Relaxed structures: RbCuC2

Superlattices of RbCuC2 and KCuC2 were built with (001) interfaces. Each has n planes of Rb and then n of K, and n was varied. Each stands free: its atoms and lattice relaxed, so the two kinds of layer share one in-plane lattice. The two pure crystals are given unstrained, in the same structure.

RbCuC2 (P4/mmm), relaxed in HSE06 (VASP):
{"group": "P4/mmm", "cell": {"a": 4.573, "c": 4.961}, "sites": [["C", "2h", 0.5, 0.5, 0.1252], ["Cu", "1d", 0.5, 0.5, 0.5], ["Rb", "1a", 0, 0, 0]]}

RbCuC2 (P4/mmm), relaxed in PBEsol (VASP):
{"group": "P4/mmm", "cell": {"a": 4.46, "c": 4.904}, "sites": [["C", "2h", 0.5, 0.5, 0.1279], ["Cu", "1d", 0.5, 0.5, 0.5], ["Rb", "1a", 0, 0, 0]]}

RbCuC2 (P4/mmm), relaxed in PBEsol+D3 (GPAW):
{"group": "P4/mmm", "cell": {"a": 4.418, "c": 4.915}, "sites": [["C", "2h", 0.5, 0.5, 0.1275], ["Cu", "1d", 0.5, 0.5, 0.5], ["Rb", "1a", 0, 0, 0]]}

KRbCu2C4 (P4/mmm), 1 + 1 superlattice, relaxed in PBEsol (VASP):
{"group": "P4/mmm", "cell": {"a": 4.359, "c": 9.809}, "sites": [["C", "2h", 0.5, 0.5, 0.064], ["C", "2h", 0.5, 0.5, 0.4361], ["Cu", "2h", 0.5, 0.5, 0.25], ["K", "1a", 0, 0, 0], ["Rb", "1b", 0, 0, 0.5]]}

KRbCu2C4 (P4/mmm), 1 + 1 superlattice, relaxed in r2SCAN (VASP):
{"group": "P4/mmm", "cell": {"a": 4.395, "c": 9.828}, "sites": [["C", "2h", 0.5, 0.5, 0.0635], ["C", "2h", 0.5, 0.5, 0.4366], ["Cu", "2h", 0.5, 0.5, 0.25], ["K", "1a", 0, 0, 0], ["Rb", "1b", 0, 0, 0.5]]}

KRbCu2C4 (P4/mmm), 1 + 1 superlattice, relaxed in PBEsol+D3 (GPAW):
{"group": "P4/mmm", "cell": {"a": 4.307, "c": 9.828}, "sites": [["C", "2h", 0.5, 0.5, 0.0638], ["C", "2h", 0.5, 0.5, 0.4363], ["Cu", "2h", 0.5, 0.5, 0.2498], ["K", "1a", 0, 0, 0], ["Rb", "1b", 0, 0, 0.5]]}

KRbCu2C4 (P4/mmm), 2 + 2 superlattice, relaxed in HSE06 (VASP):
{"group": "P4/mmm", "cell": {"a": 4.446, "c": 19.819}, "sites": [["C", "2h", 0.5, 0.5, 0.0936], ["C", "2h", 0.5, 0.5, 0.1563], ["C", "2h", 0.5, 0.5, 0.3437], ["C", "2h", 0.5, 0.5, 0.4063], ["Cu", "1c", 0.5, 0.5, 0], ["Cu", "1d", 0.5, 0.5, 0.5], ["Cu", "2h", 0.5, 0.5, 0.25], ["K", "2g", 0, 0, 0.1249], ["Rb", "2g", 0, 0, 0.3749]]}

KRbCu2C4 (P4/mmm), 2 + 2 superlattice, relaxed in PBEsol (VASP):
{"group": "P4/mmm", "cell": {"a": 4.359, "c": 19.618}, "sites": [["C", "2h", 0.5, 0.5, 0.093], ["C", "2h", 0.5, 0.5, 0.157], ["C", "2h", 0.5, 0.5, 0.343], ["C", "2h", 0.5, 0.5, 0.4069], ["Cu", "1c", 0.5, 0.5, 0], ["Cu", "1d", 0.5, 0.5, 0.5], ["Cu", "2h", 0.5, 0.5, 0.25], ["K", "2g", 0, 0, 0.1249], ["Rb", "2g", 0, 0, 0.3748]]}

KRbCu2C4 (P4/mmm), 2 + 2 superlattice, relaxed in r2SCAN (VASP):
{"group": "P4/mmm", "cell": {"a": 4.395, "c": 19.656}, "sites": [["C", "2h", 0.5, 0.5, 0.0932], ["C", "2h", 0.5, 0.5, 0.1568], ["C", "2h", 0.5, 0.5, 0.3433], ["C", "2h", 0.5, 0.5, 0.4067], ["Cu", "1c", 0.5, 0.5, 0], ["Cu", "1d", 0.5, 0.5, 0.5], ["Cu", "2h", 0.5, 0.5, 0.25], ["K", "2g", 0, 0, 0.1249], ["Rb", "2g", 0, 0, 0.3749]]}

KCuC2 (P4/mmm), relaxed in HSE06 (VASP):
{"group": "P4/mmm", "cell": {"a": 4.327, "c": 4.959}, "sites": [["C", "2h", 0.5, 0.5, 0.1252], ["Cu", "1d", 0.5, 0.5, 0.5], ["K", "1a", 0, 0, 0]]}

KCuC2 (P4/mmm), relaxed in PBEsol (VASP):
{"group": "P4/mmm", "cell": {"a": 4.233, "c": 4.905}, "sites": [["C", "2h", 0.5, 0.5, 0.1278], ["Cu", "1d", 0.5, 0.5, 0.5], ["K", "1a", 0, 0, 0]]}

KCuC2 (P4/mmm), relaxed in PBEsol+D3 (GPAW):
{"group": "P4/mmm", "cell": {"a": 4.173, "c": 4.914}, "sites": [["C", "2h", 0.5, 0.5, 0.1274], ["Cu", "1d", 0.5, 0.5, 0.5], ["K", "1a", 0, 0, 0]]}
